Relaxed structures: MgCuAs

The outermost plane of Mg on both faces of a (11-20) film of MgCuAs was replaced by Zn, Cd or Hg. The film has 24 atoms in its cell. They relaxed, at the in-plane lattice that an earlier step gave it.

A (11-20) film of MgCuAs, about 8 Å thick (on the ordered crystal's own axes), relaxed in PBEsol:
24
Lattice="7.1576 0 0 0 7.1069 0 0 0 19.1548" pbc="T T F"
As 0.96 1.055 6.198
As 4.504 3.598 6.519
Cu 5.741 1.183 6.641
Mg 7.113 3.451 6.569
Cu 5.197 5.854 6.695
Mg 2.58 6.124 6.875
Mg 2.341 2.257 8.215
Mg 0.046 7.083 8.447
As 4.417 0.15 8.515
Cu 4.918 2.484 8.618
As 1.143 4.688 8.578
Cu 5.832 4.693 8.698
Cu 5.832 1.14 10.457
Cu 4.918 6.037 10.537
As 1.143 1.135 10.577
As 4.417 3.704 10.64
Mg 0.046 3.53 10.708
Mg 2.341 5.811 10.939
Mg 2.58 2.571 12.28
Cu 5.197 2.301 12.46
Cu 5.741 4.736 12.514
As 4.504 0.044 12.636
Mg 7.113 7.004 12.586
As 0.96 4.609 12.957

A (11-20) film of MgCuAs, about 8 Å thick (on the ordered crystal's own axes), relaxed in r2SCAN:
24
Lattice="7.1576 0 0 0 7.1069 0 0 0 19.1548" pbc="T T F"
As 0.982 1.059 6.207
As 4.503 3.591 6.46
Cu 5.751 1.159 6.619
Mg 7.103 3.434 6.553
Cu 5.174 5.834 6.685
Mg 2.58 6.127 6.887
Mg 2.347 2.274 8.197
Mg 0.061 7.093 8.447
As 4.435 0.153 8.502
Cu 4.909 2.5 8.588
As 1.127 4.687 8.561
Cu 5.819 4.709 8.706
Cu 5.819 1.155 10.449
As 1.127 1.134 10.593
Cu 4.909 6.054 10.567
Mg 0.061 3.539 10.708
As 4.435 3.706 10.653
Mg 2.347 5.828 10.958
Mg 2.58 2.574 12.268
Cu 5.174 2.281 12.47
Cu 5.751 4.713 12.536
Mg 7.103 6.988 12.601
As 4.503 0.038 12.695
As 0.982 4.613 12.948

A (11-20) film of MgCuAs, about 8 Å thick (on the ordered crystal's own axes), with Zn for the outermost Mg, relaxed in PBEsol:
24
Lattice="7.1576 0 0 0 7.1069 0 0 0 19.7596" pbc="T T F"
As 0.933 1.139 6.462
As 4.591 3.554 6.81
Cu 5.722 1.169 6.923
Cu 5.123 5.848 6.985
Mg 2.532 6.191 7.166
Zn 7.047 3.251 7.274
Mg 2.418 2.348 8.353
Mg 0.056 0.012 8.736
As 4.417 0.138 8.81
As 1.162 4.708 8.877
Cu 4.942 2.462 8.958
Cu 5.85 4.694 8.968
Cu 5.85 1.14 10.792
Cu 4.942 6.016 10.801
As 1.162 1.154 10.882
As 4.417 3.692 10.949
Mg 0.056 3.565 11.023
Mg 2.418 5.901 11.407
Zn 7.047 6.804 12.486
Mg 2.532 2.637 12.593
Cu 5.123 2.295 12.774
Cu 5.722 4.723 12.837
As 4.591 0.001 12.95
As 0.933 4.692 13.298

A (11-20) film of MgCuAs, about 8 Å thick (on the ordered crystal's own axes), with Zn for the outermost Mg, relaxed in r2SCAN:
24
Lattice="7.1576 0 0 0 7.1069 0 0 0 19.7596" pbc="T T F"
As 0.921 1.081 6.422
As 4.585 3.56 6.672
Cu 5.732 1.131 6.92
Cu 5.117 5.819 6.984
Zn 7 3.246 7.202
Mg 2.542 6.181 7.18
Mg 2.479 2.464 8.008
Mg 0.116 0.019 8.752
As 4.443 0.141 8.802
As 1.117 4.66 8.794
Cu 4.918 2.494 8.899
Cu 5.822 4.72 9.005
Cu 5.822 1.166 10.755
Cu 4.918 6.047 10.861
As 1.117 1.106 10.966
Mg 0.116 3.573 11.007
As 4.443 3.694 10.958
Mg 2.479 6.017 11.752
Mg 2.542 2.627 12.579
Zn 7 6.799 12.558
Cu 5.117 2.266 12.776
Cu 5.732 4.684 12.84
As 4.585 0.006 13.088
As 0.921 4.634 13.337

A (11-20) film of MgCuAs, about 8 Å thick (on the ordered crystal's own axes), with Cd for the outermost Mg, relaxed in PBEsol:
24
Lattice="7.1576 0 0 0 7.1069 0 0 0 19.7596" pbc="T T F"
As 0.959 1.044 6.408
As 4.368 3.58 6.654
Cu 5.763 1.078 6.941
Cd 7.012 3.451 6.961
Cu 5.185 5.744 7.071
Mg 2.611 6.088 7.154
Mg 2.344 2.297 8.361
Mg 0.121 7.089 8.703
As 4.464 0.158 8.834
Cu 4.89 2.585 8.793
As 1.196 4.717 8.937
Cu 5.881 4.79 9.169
Cu 5.881 1.236 10.59
As 1.196 1.164 10.823
As 4.464 3.712 10.926
Cu 4.89 6.139 10.966
Mg 0.121 3.536 11.057
Mg 2.344 5.851 11.399
Mg 2.611 2.534 12.606
Cu 5.185 2.19 12.688
Cu 5.763 4.631 12.818
Cd 7.012 7.005 12.799
As 4.368 0.027 13.106
As 0.959 4.597 13.352

A (11-20) film of MgCuAs, about 8 Å thick (on the ordered crystal's own axes), with Cd for the outermost Mg, relaxed in r2SCAN:
24
Lattice="7.1576 0 0 0 7.1069 0 0 0 19.7596" pbc="T T F"
As 0.988 1.024 6.415
As 4.335 3.598 6.581
Cu 5.795 1.038 6.93
Cd 6.988 3.446 6.89
Cu 5.171 5.723 7.072
Mg 2.617 6.068 7.162
Mg 2.349 2.316 8.32
Cu 4.884 2.621 8.745
Mg 0.147 7.093 8.713
As 4.482 0.169 8.817
As 1.169 4.704 8.909
Cu 5.867 4.819 9.193
Cu 5.867 1.266 10.566
As 1.169 1.151 10.85
As 4.482 3.723 10.942
Mg 0.147 3.539 11.047
Cu 4.884 6.175 11.015
Mg 2.349 5.87 11.439
Mg 2.617 2.514 12.598
Cu 5.171 2.17 12.688
Cu 5.795 4.592 12.829
Cd 6.988 7 12.87
As 4.335 0.045 13.179
As 0.988 4.577 13.345

A (11-20) film of MgCuAs, about 8 Å thick (on the ordered crystal's own axes), with Hg for the outermost Mg, relaxed in PBEsol:
24
Lattice="7.1576 0 0 0 7.1069 0 0 0 19.7596" pbc="T T F"
As 0.944 1.038 6.354
As 4.333 3.562 6.576
Cu 5.766 1.049 6.945
Hg 6.977 3.458 7.028
Cu 5.182 5.69 7.111
Mg 2.626 6.071 7.147
Mg 2.33 2.321 8.266
Mg 0.151 7.084 8.673
As 4.479 0.159 8.834
Cu 4.853 2.629 8.761
As 1.235 4.732 8.98
Cu 5.916 4.826 9.244
Cu 5.916 1.273 10.516
As 1.235 1.179 10.78
As 4.479 3.713 10.925
Cu 4.853 6.183 10.999
Mg 0.151 3.531 11.087
Mg 2.33 5.874 11.493
Cu 5.182 2.136 12.649
Mg 2.626 2.518 12.613
Hg 6.977 7.012 12.732
Cu 5.766 4.603 12.814
As 4.333 0.009 13.184
As 0.944 4.592 13.406

A (11-20) film of MgCuAs, about 8 Å thick (on the ordered crystal's own axes), with Hg for the outermost Mg, relaxed in r2SCAN:
24
Lattice="7.1576 0 0 0 7.1069 0 0 0 19.7596" pbc="T T F"
As 0.983 1.011 6.365
As 4.291 3.593 6.51
Cu 5.808 1.004 6.93
Hg 6.943 3.45 6.941
Cu 5.183 5.675 7.099
Mg 2.638 6.052 7.159
Mg 2.327 2.341 8.237
Cu 4.844 2.663 8.714
Mg 0.178 7.09 8.69
As 4.5 0.168 8.816
As 1.201 4.717 8.945
Cu 5.895 4.858 9.261
Cu 5.895 1.304 10.498
As 1.201 1.164 10.815
As 4.5 3.721 10.943
Cu 4.844 6.216 11.046
Mg 0.178 3.536 11.07
Mg 2.327 5.895 11.523
Mg 2.638 2.498 12.601
Cu 5.183 2.121 12.66
Cu 5.808 4.557 12.83
Hg 6.943 7.003 12.819
As 4.291 0.039 13.25
As 0.983 4.564 13.395
